Relaxed structures: YAg2Al2

In YAg2Al2, every Al atom was replaced by Ga or In. Each began in the structure of YAg2Al2, and the atoms and the lattice relaxed within its symmetry.

YAg2Al2 (I4/mmm), relaxed in LDA (VASP):
{"group": "I4/mmm", "cell": {"a": 4.061, "c": 11.531}, "sites": [["Ag", "4e", 0, 0, 0.3863], ["Al", "4d", 0, 0.5, 0.25], ["Y", "2a", 0, 0, 0]]}

YAg2Al2 (I4/mmm), relaxed in revTPSS (VASP):
{"group": "I4/mmm", "cell": {"a": 4.118, "c": 11.628}, "sites": [["Ag", "4e", 0, 0, 0.3861], ["Al", "4d", 0, 0.5, 0.25], ["Y", "2a", 0, 0, 0]]}

YAg2Ga2 (I4/mmm), unstable to distortion according to a learned potential, relaxed in r2SCAN (our DFT code):
{"group": "I4/mmm", "cell": {"a": 4.049, "c": 12.118}, "sites": [["Ag", "4e", 0, 0, 0.3899], ["Ga", "4d", 0, 0.5, 0.25], ["Y", "2a", 0, 0, 0]]}

YAg2Ga2 (I4/mmm), unstable to distortion according to a learned potential, relaxed in PBEsol (our DFT code):
{"group": "I4/mmm", "cell": {"a": 4.003, "c": 12.115}, "sites": [["Ag", "4e", 0, 0, 0.3906], ["Ga", "4d", 0, 0.5, 0.25], ["Y", "2a", 0, 0, 0]]}

YAg2Ga2 (I4/mmm), unstable to distortion according to a learned potential, relaxed in LDA (VASP):
{"group": "I4/mmm", "cell": {"a": 3.964, "c": 11.953}, "sites": [["Ag", "4e", 0, 0, 0.3904], ["Ga", "4d", 0, 0.5, 0.25], ["Y", "2a", 0, 0, 0]]}

YAg2Ga2 (I4/mmm), unstable to distortion according to a learned potential, relaxed in HSE06 (our DFT code):
{"group": "I4/mmm", "cell": {"a": 4.071, "c": 12.169}, "sites": [["Ag", "4e", 0, 0, 0.3902], ["Ga", "4d", 0, 0.5, 0.25], ["Y", "2a", 0, 0, 0]]}

YAg2In2 (I4/mmm), unstable to distortion according to a learned potential, relaxed in PBEsol (our DFT code):
{"group": "I4/mmm", "cell": {"a": 4.21, "c": 12.603}, "sites": [["Ag", "4e", 0, 0, 0.3968], ["In", "4d", 0, 0.5, 0.25], ["Y", "2a", 0, 0, 0]]}

YAg2In2 (I4/mmm), unstable to distortion according to a learned potential, relaxed in LDA (VASP):
{"group": "I4/mmm", "cell": {"a": 4.163, "c": 12.463}, "sites": [["Ag", "4e", 0, 0, 0.3968], ["In", "4d", 0, 0.5, 0.25], ["Y", "2a", 0, 0, 0]]}

YAg2In2 (I4/mmm), unstable to distortion according to a learned potential, relaxed in revTPSS (VASP):
{"group": "I4/mmm", "cell": {"a": 4.222, "c": 12.6}, "sites": [["Ag", "4e", 0, 0, 0.3966], ["In", "4d", 0, 0.5, 0.25], ["Y", "2a", 0, 0, 0]]}

YAg2In2 (I4/mmm), unstable to distortion according to a learned potential, relaxed in HSE06 (our DFT code):
{"group": "I4/mmm", "cell": {"a": 4.282, "c": 12.668}, "sites": [["Ag", "4e", 0, 0, 0.3961], ["In", "4d", 0, 0.5, 0.25], ["Y", "2a", 0, 0, 0]]}

YAg2Ga2 (I4/mmm), held on the lattice of YAg2Al2, relaxed in r2SCAN (our DFT code):
{"group": "I4/mmm", "cell": {"a": 4.192, "c": 11.379}, "sites": [["Ag", "4e", 0, 0, 0.3845], ["Ga", "4d", 0, 0.5, 0.25], ["Y", "2a", 0, 0, 0]]}

YAg2Ga2 (I4/mmm), held on the lattice of YAg2Al2, relaxed in PBEsol (our DFT code):
{"group": "I4/mmm", "cell": {"a": 4.099, "c": 11.642}, "sites": [["Ag", "4e", 0, 0, 0.3875], ["Ga", "4d", 0, 0.5, 0.25], ["Y", "2a", 0, 0, 0]]}

YAg2Ga2 (I4/mmm), held on the lattice of YAg2Al2, relaxed in LDA (VASP):
{"group": "I4/mmm", "cell": {"a": 4.062, "c": 11.527}, "sites": [["Ag", "4e", 0, 0, 0.3873], ["Ga", "4d", 0, 0.5, 0.25], ["Y", "2a", 0, 0, 0]]}

YAg2Ga2 (I4/mmm), held on the lattice of YAg2Al2, relaxed in HSE06 (our DFT code):
{"group": "I4/mmm", "cell": {"a": 4.168, "c": 11.607}, "sites": [["Ag", "4e", 0, 0, 0.3862], ["Ga", "4d", 0, 0.5, 0.25], ["Y", "2a", 0, 0, 0]]}
